Relaxed structures: HfZrS3Te

In HfZrS3Te, every Hf atom was replaced by V or Nb. Each began in the structure of HfZrS3Te, and the atoms and the lattice relaxed within its symmetry.

HfZrS3Te (P3m1), relaxed in rVV10:
{"group": "P3m1", "cell": {"a": 3.756, "c": 12.214}, "sites": [["Hf", "1b", "1/3", "2/3", 0.5251], ["S", "1a", 0, 0, 0.8739], ["S", "1c", "2/3", "1/3", 0.1101], ["S", "1c", "2/3", "1/3", 0.634], ["Te", "1a", 0, 0, 0.3651], ["Zr", "1b", "1/3", "2/3", 0.9917]]}

VZrS3Te (P3m1), spin-polarized, relaxed in rVV10:
{"group": "P3m1", "cell": {"a": 3.622, "c": 12.078}, "sites": [["S", "1a", 0, 0, 0.8647], ["S", "1c", "2/3", "1/3", 0.1134], ["S", "1c", "2/3", "1/3", 0.6249], ["Te", "1a", 0, 0, 0.3766], ["V", "1b", "1/3", "2/3", 0.5318], ["Zr", "1b", "1/3", "2/3", 0.9886]]}

VZrS3Te (P3m1), spin-polarized, relaxed in r2SCAN+D3(BJ):
{"group": "P3m1", "cell": {"a": 3.593, "c": 12.082}, "sites": [["S", "1a", 0, 0, 0.8664], ["S", "1c", "2/3", "1/3", 0.1111], ["S", "1c", "2/3", "1/3", 0.6238], ["Te", "1a", 0, 0, 0.3785], ["V", "1b", "1/3", "2/3", 0.5319], ["Zr", "1b", "1/3", "2/3", 0.9883]]}

VZrS3Te (P3m1), spin-polarized, relaxed in HSE06+D3(BJ):
{"group": "P3m1", "cell": {"a": 3.526, "c": 11.853}, "sites": [["S", "1a", 0, 0, 0.8629], ["S", "1c", "2/3", "1/3", 0.1143], ["S", "1c", "2/3", "1/3", 0.6309], ["Te", "1a", 0, 0, 0.3686], ["V", "1b", "1/3", "2/3", 0.5354], ["Zr", "1b", "1/3", "2/3", 0.9878]]}

NbZrS3Te (P3m1), relaxed in rVV10:
{"group": "P3m1", "cell": {"a": 3.635, "c": 12.276}, "sites": [["Nb", "1b", "1/3", "2/3", 0.5244], ["S", "1a", 0, 0, 0.8691], ["S", "1c", "2/3", "1/3", 0.1133], ["S", "1c", "2/3", "1/3", 0.6368], ["Te", "1a", 0, 0, 0.3659], ["Zr", "1b", "1/3", "2/3", 0.9904]]}

NbZrS3Te (P3m1), relaxed in r2SCAN+D3(BJ):
{"group": "P3m1", "cell": {"a": 3.595, "c": 12.249}, "sites": [["Nb", "1b", "1/3", "2/3", 0.5238], ["S", "1a", 0, 0, 0.8701], ["S", "1c", "2/3", "1/3", 0.1121], ["S", "1c", "2/3", "1/3", 0.6352], ["Te", "1a", 0, 0, 0.3684], ["Zr", "1b", "1/3", "2/3", 0.9904]]}

NbZrS3Te (P3m1), relaxed in HSE06+D3(BJ):
{"group": "P3m1", "cell": {"a": 3.522, "c": 11.775}, "sites": [["Nb", "1b", "1/3", "2/3", 0.5227], ["S", "1a", 0, 0, 0.8652], ["S", "1c", "2/3", "1/3", 0.1195], ["S", "1c", "2/3", "1/3", 0.6399], ["Te", "1a", 0, 0, 0.3612], ["Zr", "1b", "1/3", "2/3", 0.9915]]}

VZrS3Te (P3m1), held on the lattice of HfZrS3Te, spin-polarized, relaxed in rVV10:
{"group": "P3m1", "cell": {"a": 3.756, "c": 12.216}, "sites": [["S", "1a", 0, 0, 0.8706], ["S", "1c", "2/3", "1/3", 0.1066], ["S", "1c", "2/3", "1/3", 0.6174], ["Te", "1a", 0, 0, 0.3825], ["V", "1b", "1/3", "2/3", 0.5346], ["Zr", "1b", "1/3", "2/3", 0.9883]]}

VZrS3Te (P3m1), held on the lattice of HfZrS3Te, spin-polarized, relaxed in r2SCAN+D3(BJ):
{"group": "P3m1", "cell": {"a": 3.725, "c": 12.232}, "sites": [["S", "1a", 0, 0, 0.872], ["S", "1c", "2/3", "1/3", 0.1043], ["S", "1c", "2/3", "1/3", 0.6167], ["Te", "1a", 0, 0, 0.3848], ["V", "1b", "1/3", "2/3", 0.5344], ["Zr", "1b", "1/3", "2/3", 0.9878]]}

VZrS3Te (P3m1), held on the lattice of HfZrS3Te, spin-polarized, relaxed in HSE06+D3(BJ):
{"group": "P3m1", "cell": {"a": 3.674, "c": 11.766}, "sites": [["S", "1a", 0, 0, 0.8675], ["S", "1c", "2/3", "1/3", 0.1096], ["S", "1c", "2/3", "1/3", 0.6255], ["Te", "1a", 0, 0, 0.372], ["V", "1b", "1/3", "2/3", 0.5377], ["Zr", "1b", "1/3", "2/3", 0.9878]]}
